Orthorhombic La2Ir2Au from first principles

La2Ir2Au was built from La2Ir2Cu (Immm) by replacing Cu by Au.

How was it computed?
The geometry is from r2SCAN (our DFT code, 500 eV cutoff) under symmetry constraints. Values from PBEsol (our DFT code) follow a separate relaxation.

Computing times, on virtual CPUs of a shared AMD EPYC server
Method | k-points | One run
r2SCAN (our DFT code) | 11×11×11 | 1.9 min on 1 CPU
PBEsol (our DFT code) | 11×11×11 | 68 s on 1 CPU
SCAN (VASP) | 11×11×11 | not given
TM (VASP) | 11×11×11 | not given
HSE06 (our DFT code) | 9×9×9 | 82 s on 8 CPUs
HSE03 (our DFT code) | 9×9×9 | 77 s on 8 CPUs
One run is the wall time to compute the 5-atom cell from scratch, at fixed geometry with those k-points, plus any analysis of its bands, orbitals and charges, which differs between methods.

The plasma energy is the unscreened one, from the bands' slopes on the Fermi surface, which was sampled on a fine grid of its own, and not on the k-mesh. It is not the plasmon's energy, which is shifted by transitions between bands. Among metals that have been measured, Drude fits to optical data mostly come within 10% of such values for simple and noble metals. They are up to about 40% lower for transition metals and their compounds, and lower still for strongly correlated ones. The mean over directions is a root mean square. Spin-orbit coupling can matter with Au and Ir: in tests on metals with 5d elements, it lowered the plasma energy by 5% typically and 17% at most. The product ρλ of resistivity and mean free path follows from the Fermi surface alone, which was sampled on a fine grid of its own, and not on the k-mesh. It assumes one mean free path λ for all electrons, and gives neither ρ nor λ by itself. The smaller it is, the less resistivity a thin film's or wire's surfaces add. As a guide to real films it is rough: among metals that have been measured, fits to resistivity against thickness match it for some, and are larger for most, at times tenfold. The mean over directions is a harmonic one. Spin-orbit coupling can matter with Au and Ir: in tests on W and Pt, it raised ρλ by 10 to 25%.

What does the calculation predict?
Property | Method and value
Formation energy (eV/atom) | r2SCAN gives −0.755, PBEsol gives −0.635
Volume per atom (Å³) | r2SCAN gives 22.64, PBEsol gives 21.85
Drude plasma energy (mean over directions), in eV | r2SCAN gives 3.76, PBEsol gives 3.85
Resistivity times mean free path, ρλ (mean over directions), in 10⁻¹⁶ Ω m² | r2SCAN gives 17.4, PBEsol gives 15.9

It has no band gap in r2SCAN, and the states at the Fermi level are mainly La d and Ir d. It has none in HSE06 or HSE03 either.

What is known of its stability?
At 0 K, PBEsol finds an imaginary vibration in a supercell of 320 atoms, which may only come from too few k-points, though PBEsol in the program VASP finds no imaginary vibration at the zone centre.

Where are the atoms?
The crystal is orthorhombic (Immm). Its primitive cell in extended XYZ format, in Å:
5
Lattice="-2.3008 2.9153 4.2192 2.3008 -2.9153 4.2192 2.3008 2.9153 -4.2192" pbc="T T T"
Au 2.301 0 0
La 0 0 2.47
La 0 0 5.968
Ir 0 1.61 0
Ir 0 4.221 0